Relaxed structures: Ga4NP2Sb

In Ga4NP2Sb, every Ga atom was replaced by B, Al or In. Each began in the structure of Ga4NP2Sb, and the atoms and the lattice relaxed within its symmetry.

Ga4NP2Sb (Pm), relaxed in PBEsol (VASP):
{"group": "Pm", "cell": {"a": 6.604, "b": 3.74, "c": 6.716, "beta": 109.79}, "sites": [["Ga", "1a", 0.4987, 0, 0.5626], ["Ga", "1a", 0.9652, 0, 0.9836], ["Ga", "1b", 0.019, 0.5, 0.5126], ["Ga", "1b", 0.5173, 0.5, 0.9538], ["N", "1a", 0.6294, 0, 0.8749], ["P", "1a", 0.1271, 0, 0.3732], ["P", "1b", 0.1265, 0.5, 0.8762], ["Sb", "1b", 0.6167, 0.5, 0.363]]}

B4NP2Sb (Pm), unstable to distortion according to a learned potential, relaxed in PBEsol (VASP):
{"group": "Pm", "cell": {"a": 5.52, "b": 3.181, "c": 5.592, "beta": 109.73}, "sites": [["B", "1a", 0.5007, 0, 0.5672], ["B", "1a", 0.969, 0, 0.9845], ["B", "1b", 0.0237, 0.5, 0.5057], ["B", "1b", 0.5097, 0.5, 0.9554], ["N", "1a", 0.6271, 0, 0.8694], ["P", "1a", 0.1317, 0, 0.3828], ["P", "1b", 0.1199, 0.5, 0.8644], ["Sb", "1b", 0.6183, 0.5, 0.3707]]}

Al4NP2Sb (Pm), relaxed in PBEsol (VASP):
{"group": "Pm", "cell": {"a": 6.57, "b": 3.664, "c": 6.714, "beta": 109.5}, "sites": [["Al", "1a", 0.4947, 0, 0.5698], ["Al", "1a", 0.9511, 0, 0.9806], ["Al", "1b", 0.0284, 0.5, 0.5201], ["Al", "1b", 0.5208, 0.5, 0.9467], ["N", "1a", 0.6266, 0, 0.8732], ["P", "1a", 0.128, 0, 0.3656], ["P", "1b", 0.1291, 0.5, 0.884], ["Sb", "1b", 0.6213, 0.5, 0.3599]]}

In4NP2Sb (Pm), relaxed in PBEsol (VASP):
{"group": "Pm", "cell": {"a": 7.139, "b": 4.031, "c": 7.268, "beta": 109.99}, "sites": [["In", "1a", 0.498, 0, 0.5571], ["In", "1a", 0.9679, 0, 0.9855], ["In", "1b", 0.0164, 0.5, 0.5132], ["In", "1b", 0.5183, 0.5, 0.9563], ["N", "1a", 0.6296, 0, 0.8768], ["P", "1a", 0.1251, 0, 0.3703], ["P", "1b", 0.1298, 0.5, 0.8791], ["Sb", "1b", 0.6149, 0.5, 0.3617]]}

Al4NP2Sb (Pm), held on the lattice of Ga4NP2Sb, relaxed in r2SCAN (VASP):
{"group": "Pm", "cell": {"a": 6.629, "b": 3.778, "c": 6.696, "beta": 109.72}, "sites": [["Al", "1a", 0.5006, 0, 0.5653], ["Al", "1a", 0.9545, 0, 0.98], ["Al", "1b", 0.0247, 0.5, 0.5129], ["Al", "1b", 0.5185, 0.5, 0.9531], ["N", "1a", 0.6278, 0, 0.8717], ["P", "1a", 0.1287, 0, 0.3713], ["P", "1b", 0.1247, 0.5, 0.8794], ["Sb", "1b", 0.6205, 0.5, 0.3662]]}

Al4NP2Sb (Pm), held on the lattice of Ga4NP2Sb, relaxed in PBEsol (VASP):
{"group": "Pm", "cell": {"a": 6.604, "b": 3.74, "c": 6.716, "beta": 109.79}, "sites": [["Al", "1a", 0.4977, 0, 0.5683], ["Al", "1a", 0.9524, 0, 0.9796], ["Al", "1b", 0.027, 0.5, 0.5176], ["Al", "1b", 0.521, 0.5, 0.9477], ["N", "1a", 0.6274, 0, 0.8731], ["P", "1a", 0.1274, 0, 0.3684], ["P", "1b", 0.1276, 0.5, 0.8833], ["Sb", "1b", 0.6195, 0.5, 0.3619]]}
